Relaxed structures: GaAlSTeSe

Biaxial strain was applied to GaAlSTeSe in the (100) plane. Positive strain is tensile. Indices refer to the conventional cell of the ordered crystal (P1). The atoms and the rest of the lattice relaxed, so that the only stress is the imposed one.

GaAlSTeSe (P1), relaxed in r2SCAN (VASP):
20
Lattice="1.5857 -1.6704 6.5033 1.6289 -7.8575 0.0091 10.5069 -0.0085 0.045" pbc="T T T"
Al 3.469 -7.331 2.128
Al 2.699 -3.408 2.162
Ga 5.298 -1.02 2.355
Ga 9.136 -2.378 2.577
S 4.724 -3.075 2.929
Te 12.148 -5.676 3.027
Te 9.313 -8.096 3.108
Se 5.639 -6.917 3.15
S 8.445 -4.344 3.34
Te 1.08 -1.694 3.314
Al 8.453 -4.233 5.531
Ga 5.553 -7.095 5.63
Al 9.394 -8.116 5.735
Ga 12.233 -5.852 5.672
Se 4.067 -5.215 6.231
S 5.086 -9.11 6.433
S 11.47 -7.812 6.415
Se 6.937 -2.482 6.387
Se 7.78 -6.406 6.475
Te 10.881 -3.731 6.472

GaAlSTeSe (P1), relaxed in PBEsol (GPAW):
20
Lattice="1.5443 -1.6448 6.4256 1.6097 -7.7502 -0.0001 10.424 0.0002 0" pbc="T T T"
Se 6.156 -4.672 0.038
Al 3.411 -7.226 2.092
Al 2.657 -3.355 2.13
Ga 5.24 -0.999 2.293
Ga 9.077 -2.33 2.528
Te 11.948 -5.598 2.891
S 4.696 -3.079 2.911
Te 9.232 -7.929 2.998
Se 5.596 -6.756 3.073
S 8.368 -4.338 3.247
Te 1.079 -1.661 3.37
Al 8.368 -4.175 5.446
Ga 5.489 -6.982 5.547
Ga 12.102 -5.754 5.53
Al 9.287 -8.004 5.626
Se 4.011 -5.078 6.111
Se 6.777 -2.464 6.24
S 4.995 -9.034 6.312
S 11.383 -7.75 6.304
Te 10.794 -3.617 6.354

GaAlSTeSe (P1), relaxed in rSCAN (GPAW):
20
Lattice="1.5824 -1.6674 6.4978 1.6254 -7.8517 0.007 10.4974 -0.0057 0.0427" pbc="T T T"
Al 3.461 -7.327 2.125
Al 2.695 -3.406 2.161
Ga 5.298 -1.01 2.35
Ga 9.137 -2.363 2.571
S 4.719 -3.08 2.929
Te 12.128 -5.67 3.018
Te 9.304 -8.085 3.101
Se 5.632 -6.904 3.142
S 8.439 -4.344 3.337
Te 1.082 -1.692 3.32
Al 8.441 -4.23 5.527
Ga 5.546 -7.08 5.62
Al 9.381 -8.11 5.727
Ga 12.218 -5.835 5.657
Se 4.059 -5.203 6.224
S 5.072 -9.108 6.426
S 11.457 -7.811 6.404
Se 6.92 -2.481 6.376
Se 7.77 -6.401 6.475
Te 10.868 -3.723 6.463

GaAlSTeSe (P1), -0.5% biaxial strain in the (100) plane, relaxed in r2SCAN (VASP):
20
Lattice="1.5726 -1.6595 6.5128 1.6211 -7.8185 0.0045 10.4541 -0.0089 0.0361" pbc="T T T"
Al 3.444 -7.292 2.124
Al 2.69 -3.391 2.157
Ga 5.272 -1.011 2.352
Ga 9.089 -2.372 2.572
S 4.713 -3.067 2.929
Te 12.072 -5.644 3.019
Te 9.271 -8.047 3.103
Se 5.609 -6.873 3.15
S 8.391 -4.332 3.341
Te 1.078 -1.687 3.325
Al 8.402 -4.211 5.532
Ga 5.516 -7.061 5.63
Al 9.346 -8.078 5.73
Ga 12.17 -5.815 5.666
Se 4.049 -5.172 6.234
S 5.04 -9.069 6.439
S 11.421 -7.777 6.41
Se 6.884 -2.47 6.391
Se 7.738 -6.377 6.483
Te 10.822 -3.7 6.477

GaAlSTeSe (P1), -0.5% biaxial strain in the (100) plane, relaxed in PBEsol (GPAW):
20
Lattice="1.5303 -1.6331 6.4349 1.6016 -7.7114 -0.0058 10.3719 0.0002 -0.01" pbc="T T T"
Se 6.129 -4.654 0.037
Al 3.386 -7.185 2.089
Al 2.647 -3.337 2.123
Ga 5.213 -0.992 2.289
Ga 9.029 -2.322 2.523
Te 11.871 -5.564 2.88
S 4.683 -3.073 2.909
Te 9.187 -7.88 2.991
Se 5.566 -6.712 3.073
S 8.313 -4.325 3.248
Te 1.076 -1.654 3.381
Al 8.317 -4.151 5.446
Ga 5.455 -6.946 5.545
Ga 12.039 -5.715 5.52
Al 9.239 -7.966 5.619
Se 3.994 -5.034 6.112
Se 6.723 -2.451 6.244
S 4.948 -8.992 6.319
S 11.335 -7.715 6.295
Te 10.736 -3.586 6.359

GaAlSTeSe (P1), -0.5% biaxial strain in the (100) plane, relaxed in rSCAN (GPAW):
20
Lattice="1.5693 -1.6561 6.5072 1.6173 -7.8129 0.002 10.4449 -0.0057 0.0338" pbc="T T T"
Al 3.436 -7.287 2.121
Al 2.685 -3.389 2.155
Ga 5.271 -1.002 2.347
Ga 9.088 -2.355 2.565
S 4.707 -3.073 2.929
Te 12.052 -5.637 3.01
Te 9.261 -8.035 3.095
Se 5.602 -6.86 3.142
S 8.384 -4.33 3.339
Te 1.079 -1.686 3.33
Al 8.391 -4.207 5.528
Ga 5.512 -7.045 5.618
Ga 12.157 -5.797 5.649
Al 9.333 -8.072 5.721
Se 4.043 -5.16 6.226
S 5.026 -9.066 6.432
S 11.408 -7.775 6.399
Se 6.867 -2.468 6.381
Se 7.729 -6.372 6.483
Te 10.81 -3.692 6.469

GaAlSTeSe (P1), -1% biaxial strain in the (100) plane, relaxed in r2SCAN (VASP):
20
Lattice="1.5596 -1.6481 6.522 1.6129 -7.7793 -0.0005 10.4015 -0.0089 0.0274" pbc="T T T"
Al 3.42 -7.251 2.119
Al 2.68 -3.374 2.151
Ga 5.246 -1.004 2.35
Ga 9.043 -2.364 2.567
S 4.7 -3.061 2.929
Te 11.996 -5.611 3.011
Te 9.228 -7.998 3.098
Se 5.579 -6.828 3.149
S 8.339 -4.317 3.343
Te 1.077 -1.679 3.335
Al 8.352 -4.187 5.533
Ga 5.481 -7.022 5.628
Al 9.297 -8.039 5.725
Ga 12.106 -5.778 5.658
Se 4.029 -5.128 6.236
S 4.994 -9.025 6.444
S 11.371 -7.742 6.405
Se 6.831 -2.458 6.397
Se 7.696 -6.346 6.491
Te 10.764 -3.669 6.483

GaAlSTeSe (P1), -1% biaxial strain in the (100) plane, relaxed in PBEsol (GPAW):
20
Lattice="1.5165 -1.6211 6.4445 1.5936 -7.6727 -0.0118 10.3198 0.0002 -0.0199" pbc="T T T"
Se 6.103 -4.636 0.035
Al 3.36 -7.144 2.085
Al 2.636 -3.318 2.115
Ga 5.184 -0.984 2.285
Ga 8.981 -2.315 2.518
Te 11.794 -5.529 2.869
S 4.671 -3.067 2.907
Te 9.142 -7.831 2.984
Se 5.535 -6.668 3.072
S 8.258 -4.312 3.25
Te 1.074 -1.647 3.392
Al 8.266 -4.127 5.448
Ga 5.42 -6.91 5.544
Ga 11.977 -5.676 5.509
Al 9.191 -7.927 5.611
Se 3.976 -4.989 6.113
Se 6.669 -2.437 6.248
S 4.901 -8.949 6.326
S 11.287 -7.68 6.286
Te 10.678 -3.554 6.365

GaAlSTeSe (P1), -1% biaxial strain in the (100) plane, relaxed in rSCAN (GPAW):
20
Lattice="1.556 -1.6455 6.5165 1.6091 -7.7736 -0.0021 10.3923 -0.0057 0.0247" pbc="T T T"
Al 3.409 -7.247 2.118
Al 2.675 -3.373 2.15
Ga 5.245 -0.994 2.343
Ga 9.039 -2.349 2.559
S 4.694 -3.066 2.929
Te 11.975 -5.605 3.002
Te 9.217 -7.986 3.091
Se 5.57 -6.816 3.142
S 8.329 -4.318 3.339
Te 1.075 -1.679 3.34
Al 8.34 -4.184 5.527
Ga 5.477 -7.009 5.618
Ga 12.096 -5.759 5.642
Al 9.286 -8.033 5.718
Se 4.026 -5.116 6.229
S 4.98 -9.025 6.438
S 11.361 -7.74 6.395
Se 6.815 -2.455 6.385
Se 7.687 -6.342 6.492
Te 10.751 -3.662 6.474

GaAlSTeSe (P1), -1.5% biaxial strain in the (100) plane, relaxed in r2SCAN (VASP):
20
Lattice="1.5465 -1.6356 6.5328 1.6048 -7.7398 -0.0062 10.349 -0.0088 0.0196" pbc="T T T"
Al 3.394 -7.209 2.116
Al 2.669 -3.356 2.143
Ga 5.217 -0.995 2.346
Ga 8.994 -2.353 2.566
S 4.686 -3.053 2.927
Te 11.919 -5.577 3.003
Te 9.182 -7.946 3.093
Se 5.548 -6.783 3.149
S 8.285 -4.301 3.348
Te 1.074 -1.672 3.347
Al 8.303 -4.162 5.537
Ga 5.449 -6.987 5.626
Al 9.249 -7.999 5.72
Ga 12.045 -5.739 5.651
Se 4.013 -5.085 6.238
S 11.323 -7.707 6.399
Se 6.778 -2.444 6.402
S 4.95 -8.982 6.452
Se 7.656 -6.316 6.501
Te 10.707 -3.639 6.493

GaAlSTeSe (P1), -1.5% biaxial strain in the (100) plane, relaxed in PBEsol (GPAW):
20
Lattice="1.5017 -1.6074 6.4547 1.5856 -7.6338 -0.0195 10.2677 0.0003 -0.0301" pbc="T T T"
Se 6.077 -4.619 0.033
Al 3.333 -7.102 2.081
Al 2.625 -3.299 2.105
Ga 5.155 -0.976 2.28
Ga 8.933 -2.308 2.513
Te 11.716 -5.493 2.857
S 4.657 -3.061 2.902
Te 9.097 -7.783 2.975
Se 5.503 -6.624 3.071
S 8.201 -4.297 3.254
Te 1.072 -1.64 3.403
Al 8.215 -4.101 5.45
Ga 5.386 -6.872 5.543
Ga 11.914 -5.635 5.497
Al 9.144 -7.885 5.602
Se 3.958 -4.943 6.112
S 4.854 -8.903 6.333
S 11.239 -7.642 6.274
Se 6.615 -2.421 6.252
Te 10.618 -3.522 6.372

GaAlSTeSe (P1), -1.5% biaxial strain in the (100) plane, relaxed in rSCAN (GPAW):
20
Lattice="1.5426 -1.6332 6.5268 1.601 -7.7342 -0.0078 10.3398 -0.0056 0.0164" pbc="T T T"
Al 3.384 -7.206 2.115
Al 2.664 -3.354 2.143
Ga 5.217 -0.985 2.34
Ga 8.991 -2.341 2.556
S 4.68 -3.058 2.927
Te 11.899 -5.571 2.993
Te 9.173 -7.936 3.085
Se 5.54 -6.771 3.142
S 8.275 -4.303 3.344
Te 1.073 -1.672 3.351
Al 8.29 -4.159 5.531
Ga 5.443 -6.973 5.618
Ga 12.033 -5.719 5.634
Al 9.238 -7.993 5.712
Se 4.008 -5.072 6.231
S 4.935 -8.981 6.446
S 11.311 -7.703 6.389
Se 6.762 -2.441 6.391
Se 7.646 -6.311 6.502
Te 10.693 -3.63 6.482

GaAlSTeSe (P1), -1.5% biaxial strain in the (100) plane, other dimensions held, relaxed in r2SCAN (VASP):
20
Lattice="1.5625 -1.6452 6.5032 1.6048 -7.74 0.0086 10.3491 -0.0089 0.0446" pbc="T T T"
Al 3.403 -7.217 2.114
Al 2.675 -3.358 2.153
Ga 5.224 -1.002 2.353
Ga 8.999 -2.356 2.575
S 4.687 -3.055 2.947
Te 11.927 -5.585 3.019
Te 9.189 -7.951 3.111
Se 5.557 -6.783 3.143
S 8.295 -4.312 3.34
Te 1.075 -1.67 3.339
Al 8.319 -4.176 5.528
Ga 5.464 -6.993 5.615
Al 9.262 -8.006 5.734
Ga 12.061 -5.75 5.661
Se 4.029 -5.093 6.222
S 4.972 -8.996 6.422
S 11.334 -7.713 6.418
Se 6.795 -2.457 6.386
Se 7.666 -6.321 6.502
Te 10.724 -3.645 6.479

GaAlSTeSe (P1), -1.5% biaxial strain in the (100) plane, other dimensions held, relaxed in PBEsol (GPAW):
20
Lattice="1.5211 -1.6202 6.4256 1.5855 -7.6339 0 10.2677 0.0002 0" pbc="T T T"
Se 6.07 -4.613 0.07
Al 3.345 -7.111 2.082
Al 2.631 -3.302 2.117
Ga 5.162 -0.985 2.289
Ga 8.941 -2.312 2.529
Te 11.726 -5.504 2.88
S 4.658 -3.063 2.927
Te 9.104 -7.789 3.002
Se 5.515 -6.624 3.07
S 8.217 -4.31 3.251
Te 1.074 -1.636 3.397
Al 8.236 -4.118 5.447
Ga 5.405 -6.88 5.536
Ga 11.932 -5.651 5.514
Al 9.158 -7.896 5.624
Se 3.975 -4.954 6.099
Se 6.634 -2.439 6.239
S 4.883 -8.921 6.305
S 11.251 -7.652 6.301
Te 10.64 -3.531 6.365

GaAlSTeSe (P1), -1.5% biaxial strain in the (100) plane, other dimensions held, relaxed in rSCAN (GPAW):
20
Lattice="1.5595 -1.6424 6.4981 1.6011 -7.7344 0.0069 10.3399 -0.0057 0.0428" pbc="T T T"
Al 3.394 -7.213 2.113
Al 2.67 -3.356 2.152
Ga 5.223 -0.992 2.348
Ga 8.999 -2.344 2.568
S 4.682 -3.06 2.946
Te 11.907 -5.579 3.01
Te 9.179 -7.941 3.105
Se 5.55 -6.77 3.137
S 8.288 -4.314 3.339
Te 1.075 -1.67 3.344
Al 8.308 -4.172 5.525
Ga 5.459 -6.978 5.607
Ga 12.049 -5.731 5.645
Al 9.251 -8 5.727
Se 4.024 -5.079 6.214
S 4.959 -8.995 6.417
S 11.323 -7.71 6.407
Se 6.779 -2.454 6.376
Se 7.657 -6.316 6.504
Te 10.711 -3.636 6.471
